Relaxed structures: Fe3PtAl4

One point defect at a time was put into Fe3PtAl4: Fe vacancy (site 1 of 3); Pt-on-Fe antisite (site 2 of 3). The perfect cell has 32 atoms. Its lattice was held, and the atoms relaxed.

Fe3PtAl4 (P4/mmm), spin-polarized, relaxed in r2SCAN (VASP) (doubtful):
{"group": "P4/mmm", "cell": {"a": 4.206, "c": 5.765}, "sites": [["Al", "4i", 0, 0.5, 0.2365], ["Fe", "1a", 0, 0, 0], ["Fe", "1b", 0, 0, 0.5], ["Fe", "1c", 0.5, 0.5, 0], ["Pt", "1d", 0.5, 0.5, 0.5]]}

A neutral Fe vacancy (site 1 of 3) in Fe3PtAl4 (P4/mmm), 32-atom cell, spin-polarized, relaxed in PBEsol (VASP):
{"group": "I4/mmm", "cell": {"a": 8.166, "c": 11.598}, "sites": [["Al", "16n", 0, 0.2467, 0.1164], ["Al", "16n", 0, 0.2534, 0.3804], ["Fe", "2b", 0, 0, 0.5], ["Fe", "4c", 0, 0.5, 0], ["Fe", "4d", 0, 0.5, 0.25], ["Fe", "4e", 0, 0, 0.2527], ["Fe", "8h", 0.2455, 0.2455, 0.5], ["Pt", "8f", 0.25, 0.25, 0.25]]}

A neutral Fe vacancy (site 1 of 3) in Fe3PtAl4 (P4/mmm), 32-atom cell, spin-polarized, relaxed in r2SCAN (VASP) (doubtful):
{"group": "I4/mmm", "cell": {"a": 8.413, "c": 11.53}, "sites": [["Al", "16n", 0, 0.2401, 0.1178], ["Al", "16n", 0, 0.253, 0.3817], ["Fe", "2b", 0, 0, 0.5], ["Fe", "4c", 0, 0.5, 0], ["Fe", "4d", 0, 0.5, 0.25], ["Fe", "4e", 0, 0, 0.2666], ["Fe", "8h", 0.2498, 0.2498, 0.5], ["Pt", "8f", 0.25, 0.25, 0.25]]}

A neutral Pt-on-Fe antisite (site 2 of 3) in Fe3PtAl4 (P4/mmm), 32-atom cell, spin-polarized, relaxed in PBEsol (VASP):
{"group": "I4/mmm", "cell": {"a": 8.166, "c": 11.598}, "sites": [["Al", "16n", 0, 0.2495, 0.3669], ["Al", "16n", 0, 0.2573, 0.1352], ["Fe", "2b", 0, 0, 0.5], ["Fe", "4c", 0, 0.5, 0], ["Fe", "4d", 0, 0.5, 0.25], ["Fe", "4e", 0, 0, 0.2484], ["Fe", "8f", 0.25, 0.25, 0.25], ["Pt", "2a", 0, 0, 0], ["Pt", "8h", 0.2487, 0.2487, 0.5]]}

A neutral Pt-on-Fe antisite (site 2 of 3) in Fe3PtAl4 (P4/mmm), 32-atom cell, spin-polarized, relaxed in r2SCAN (VASP) (doubtful):
{"group": "I4/mmm", "cell": {"a": 8.413, "c": 11.53}, "sites": [["Al", "16n", 0, 0.2503, 0.365], ["Al", "16n", 0, 0.2529, 0.1316], ["Fe", "2a", 0, 0, 0], ["Fe", "4c", 0, 0.5, 0], ["Fe", "4d", 0, 0.5, 0.25], ["Fe", "4e", 0, 0, 0.2405], ["Fe", "8f", 0.25, 0.25, 0.25], ["Pt", "2b", 0, 0, 0.5], ["Pt", "8h", 0.2493, 0.2493, 0]]}
